Relaxed structures: Sn4GeSi3

One point defect at a time was put into Sn4GeSi3: Ge-on-Si antisite (next to 2 Si and 2 Sn); Sn vacancy (next to 2 Si and 2 Sn); F interstitial. The perfect cell has 32 atoms. Its lattice was held, and the atoms relaxed.

Sn4GeSi3 (Amm2), relaxed in r2SCAN+D3(BJ)-ATM:
{"group": "Amm2", "cell": {"a": 4.262, "b": 8.47, "c": 12.049}, "sites": [["Ge", "2a", 0, 0, 0.2501], ["Si", "2b", 0.5, 0, 0.8863], ["Si", "4e", 0.5, 0.2364, 0.9944], ["Sn", "2a", 0, 0, 0.762], ["Sn", "2b", 0.5, 0, 0.3765], ["Sn", "4d", 0, 0.242, 0.1181]]}

A neutral Ge-on-Si antisite (next to 2 Si and 2 Sn) in Sn4GeSi3 (Amm2), 32-atom cell, relaxed in r2SCAN:
{"group": "Cmm2", "cell": {"a": 8.555, "b": 16.999, "c": 12.093}, "sites": [["Ge", "2b", 0, 0.5, 0.1144], ["Ge", "4c", 0.25, 0.25, 0.2497], ["Ge", "4d", 0.2499, 0.5, 0.7498], ["Si", "2a", 0, 0, 0.1136], ["Si", "4e", 0, 0.1179, 0.0056], ["Si", "4e", 0, 0.1323, 0.5063], ["Si", "4e", 0, 0.2505, 0.6138], ["Si", "4e", 0, 0.3683, 0.5054], ["Si", "4e", 0, 0.3799, 0.0037], ["Sn", "2a", 0, 0, 0.6235], ["Sn", "2b", 0, 0.5, 0.6233], ["Sn", "4c", 0.25, 0.25, 0.7376], ["Sn", "4d", 0.2467, 0, 0.2401], ["Sn", "4e", 0, 0.2494, 0.1233], ["Sn", "8f", 0.2494, 0.1212, 0.8813], ["Sn", "8f", 0.2495, 0.1295, 0.3824]]}

A neutral Ge-on-Si antisite (next to 2 Si and 2 Sn) in Sn4GeSi3 (Amm2), 32-atom cell, relaxed in PBEsol:
{"group": "Cmm2", "cell": {"a": 8.542, "b": 16.931, "c": 12.051}, "sites": [["Ge", "2b", 0, 0.5, 0.1147], ["Ge", "4c", 0.25, 0.25, 0.2489], ["Ge", "4d", 0.2498, 0.5, 0.7491], ["Si", "2a", 0, 0, 0.114], ["Si", "4e", 0, 0.1179, 0.0055], ["Si", "4e", 0, 0.1324, 0.5063], ["Si", "4e", 0, 0.2505, 0.6142], ["Si", "4e", 0, 0.3682, 0.5053], ["Si", "4e", 0, 0.3798, 0.0034], ["Sn", "2a", 0, 0, 0.6232], ["Sn", "2b", 0, 0.5, 0.6229], ["Sn", "4c", 0.25, 0.25, 0.7375], ["Sn", "4d", 0.2466, 0, 0.2402], ["Sn", "4e", 0, 0.2494, 0.1229], ["Sn", "8f", 0.2493, 0.1211, 0.8818], ["Sn", "8f", 0.2494, 0.1296, 0.3829]]}

A neutral Ge-on-Si antisite (next to 2 Si and 2 Sn) in Sn4GeSi3 (Amm2), 32-atom cell, relaxed in r2SCAN+D3(BJ)-ATM:
{"group": "Cmm2", "cell": {"a": 8.525, "b": 16.939, "c": 12.049}, "sites": [["Ge", "2b", 0, 0.5, 0.1143], ["Ge", "4c", 0.25, 0.25, 0.2498], ["Ge", "4d", 0.2499, 0.5, 0.7499], ["Si", "2a", 0, 0, 0.1135], ["Si", "4e", 0, 0.118, 0.0056], ["Si", "4e", 0, 0.1322, 0.5063], ["Si", "4e", 0, 0.2505, 0.6138], ["Si", "4e", 0, 0.3684, 0.5054], ["Si", "4e", 0, 0.3798, 0.0037], ["Sn", "2a", 0, 0, 0.6236], ["Sn", "2b", 0, 0.5, 0.6234], ["Sn", "4c", 0.25, 0.25, 0.7375], ["Sn", "4d", 0.2467, 0, 0.2399], ["Sn", "4e", 0, 0.2494, 0.1234], ["Sn", "8f", 0.2494, 0.1213, 0.8813], ["Sn", "8f", 0.2495, 0.1293, 0.3824]]}

A neutral Sn vacancy (next to 2 Si and 2 Sn) in Sn4GeSi3 (Amm2), 32-atom cell, relaxed in r2SCAN:
{"group": "Cmm2", "cell": {"a": 8.555, "b": 16.999, "c": 12.093}, "sites": [["Ge", "2a", 0, 0, 0.7499], ["Ge", "2b", 0, 0.5, 0.7559], ["Ge", "4e", 0, 0.2349, 0.254], ["Si", "4c", 0.25, 0.25, 0.6081], ["Si", "4d", 0.2389, 0.5, 0.1123], ["Si", "8f", 0.2475, 0.1298, 0.503], ["Si", "8f", 0.2484, 0.3819, 0.0083], ["Sn", "2b", 0, 0.5, 0.2445], ["Sn", "4c", 0.25, 0.25, 0.1273], ["Sn", "4d", 0.2449, 0.5, 0.6255], ["Sn", "4e", 0, 0.1002, 0.3767], ["Sn", "4e", 0, 0.1218, 0.8817], ["Sn", "4e", 0, 0.2506, 0.7333], ["Sn", "4e", 0, 0.3638, 0.3824], ["Sn", "4e", 0, 0.377, 0.8818]]}

A neutral Sn vacancy (next to 2 Si and 2 Sn) in Sn4GeSi3 (Amm2), 32-atom cell, relaxed in PBEsol:
{"group": "Cmm2", "cell": {"a": 8.542, "b": 16.931, "c": 12.051}, "sites": [["Ge", "2a", 0, 0, 0.7508], ["Ge", "2b", 0, 0.5, 0.7541], ["Ge", "4e", 0, 0.2355, 0.254], ["Si", "4c", 0.25, 0.25, 0.6067], ["Si", "4d", 0.2327, 0, 0.1252], ["Si", "8f", 0.2452, 0.1294, 0.5006], ["Si", "8f", 0.2496, 0.1155, 0.0112], ["Sn", "2b", 0, 0.5, 0.2343], ["Sn", "4c", 0.25, 0.25, 0.1247], ["Sn", "4d", 0.2466, 0.5, 0.6243], ["Sn", "4e", 0, 0.0973, 0.37], ["Sn", "4e", 0, 0.1228, 0.8828], ["Sn", "4e", 0, 0.252, 0.7343], ["Sn", "4e", 0, 0.3662, 0.3808], ["Sn", "4e", 0, 0.3788, 0.8851]]}

A neutral Sn vacancy (next to 2 Si and 2 Sn) in Sn4GeSi3 (Amm2), 32-atom cell, relaxed in r2SCAN+D3(BJ)-ATM:
{"group": "Cmm2", "cell": {"a": 8.525, "b": 16.939, "c": 12.049}, "sites": [["Ge", "2a", 0, 0, 0.7501], ["Ge", "2b", 0, 0.5, 0.7554], ["Ge", "4e", 0, 0.2358, 0.2529], ["Si", "4c", 0.25, 0.25, 0.6083], ["Si", "4d", 0.2475, 0.5, 0.1161], ["Si", "8f", 0.2475, 0.1297, 0.5027], ["Si", "8f", 0.2493, 0.3826, 0.0089], ["Sn", "2b", 0, 0.5, 0.2418], ["Sn", "4c", 0.25, 0.25, 0.126], ["Sn", "4d", 0.2453, 0.5, 0.6253], ["Sn", "4e", 0, 0.101, 0.3752], ["Sn", "4e", 0, 0.1221, 0.8817], ["Sn", "4e", 0, 0.2511, 0.7339], ["Sn", "4e", 0, 0.3646, 0.3819], ["Sn", "4e", 0, 0.3776, 0.8827]]}

A neutral F interstitial in Sn4GeSi3 (Amm2), 32-atom cell, relaxed in r2SCAN:
33
Lattice="8.5547 0 0 -4.2774 -8.4995 0 0 0 -12.0926" pbc="T T T"
Sn -0.052 -6.44 -10.693
Sn 4.33 -6.44 -10.693
Sn -0.01 -2.099 -10.62
Sn 4.288 -2.099 -10.62
Ge -4.179 -8.497 -9.097
Ge -0.099 -8.497 -9.097
Sn 0.005 -4.296 -8.877
Sn 4.272 -4.296 -8.877
Sn 2.139 -7.702 -8.077
Sn 2.139 -0.05 -7.469
Si -2.139 -4.459 -7.383
Si 2.139 -4.215 -7.365
F 6.416 -1.349 -6.991
Si 2.139 -2.246 -6.063
Si -2.139 -6.384 -6.032
Si 2.139 -6.16 -6.019
Si 6.416 -2.623 -5.923
Sn -0.001 -6.377 -4.554
Sn 4.278 -6.377 -4.554
Sn 0.031 -2.276 -4.545
Sn 4.247 -2.276 -4.545
Ge 0.023 -4.323 -2.959
Ge 4.255 -4.323 -2.959
Sn -0.02 -0.073 -2.827
Sn 4.297 -0.073 -2.827
Sn -2.139 -4.252 -1.489
Sn 2.139 -4.308 -1.415
Si 2.139 -0.054 -1.356
Si 6.416 -0.039 -1.31
Si -2.139 -6.494 -0.132
Si 2.139 -6.539 -0.002
Si 2.139 -2.053 -0.014
Si 6.416 -2.048 -0.023

A neutral F interstitial in Sn4GeSi3 (Amm2), 32-atom cell, relaxed in PBEsol:
33
Lattice="8.5423 0 0 -4.2712 -8.4656 0 0 0 -12.0508" pbc="T T T"
Si 2.136 -6.512 -12.048
Sn -0.055 -6.418 -10.663
Sn 4.326 -6.418 -10.663
Sn -0.01 -2.103 -10.586
Sn 4.281 -2.103 -10.586
Ge 0.102 -0.004 -9.066
Ge 4.169 -0.004 -9.066
Sn 0.011 -4.29 -8.843
Sn 4.26 -4.29 -8.843
Sn 2.136 -7.631 -8.075
Si -2.136 -4.438 -7.366
Sn 2.136 -0.04 -7.437
Si 2.136 -4.192 -7.336
F 6.407 -1.322 -6.97
Si -2.136 -6.35 -6.006
Si 2.136 -6.128 -5.989
Si 2.136 -2.227 -6.039
Si 6.407 -2.609 -5.902
Sn -0.002 -6.36 -4.538
Sn 4.273 -6.36 -4.538
Sn 0.032 -2.272 -4.53
Sn 4.239 -2.272 -4.53
Ge 0.026 -4.314 -2.944
Ge 4.245 -4.314 -2.944
Sn -0.02 -0.081 -2.811
Sn 4.291 -0.081 -2.811
Sn 6.407 -4.227 -1.488
Sn 2.136 -4.29 -1.4
Si 2.136 -0.055 -1.352
Si 6.407 -0.037 -1.304
Si -2.136 -6.462 -0.141
Si 2.136 -2.043 -0.011
Si 6.407 -2.04 -0.022

A neutral F interstitial in Sn4GeSi3 (Amm2), 32-atom cell, relaxed in r2SCAN+D3(BJ)-ATM:
33
Lattice="8.5246 0 0 -4.2623 -8.4697 0 0 0 -12.0495" pbc="T T T"
Sn -0.056 -6.424 -10.654
Sn 4.319 -6.424 -10.654
Sn -0.008 -2.096 -10.576
Sn 4.271 -2.096 -10.576
Ge 0.097 -0.002 -9.059
Ge 4.165 -0.002 -9.059
Sn 0.008 -4.288 -8.844
Sn 4.254 -4.288 -8.844
Sn 2.131 -7.646 -8.065
Si -2.131 -4.445 -7.358
Sn 2.131 -0.05 -7.441
Si 2.131 -4.201 -7.33
F 6.393 -1.341 -6.987
Si -2.131 -6.364 -6.009
Si 2.131 -6.142 -5.99
Si 2.131 -2.232 -6.04
Si 6.393 -2.604 -5.915
Sn -0.002 -6.355 -4.534
Sn 4.264 -6.355 -4.534
Sn 0.028 -2.264 -4.533
Sn 4.234 -2.264 -4.533
Ge 0.02 -4.304 -2.95
Ge 4.242 -4.304 -2.95
Sn -0.022 -0.075 -2.816
Sn 4.284 -0.075 -2.816
Sn -2.131 -4.234 -1.482
Sn 2.131 -4.293 -1.413
Si 2.131 -0.057 -1.354
Si 6.393 -0.04 -1.301
Si -2.131 -6.472 -0.138
Si 2.131 -6.515 0
Si 2.131 -2.048 -0.013
Si 6.393 -2.042 -0.015
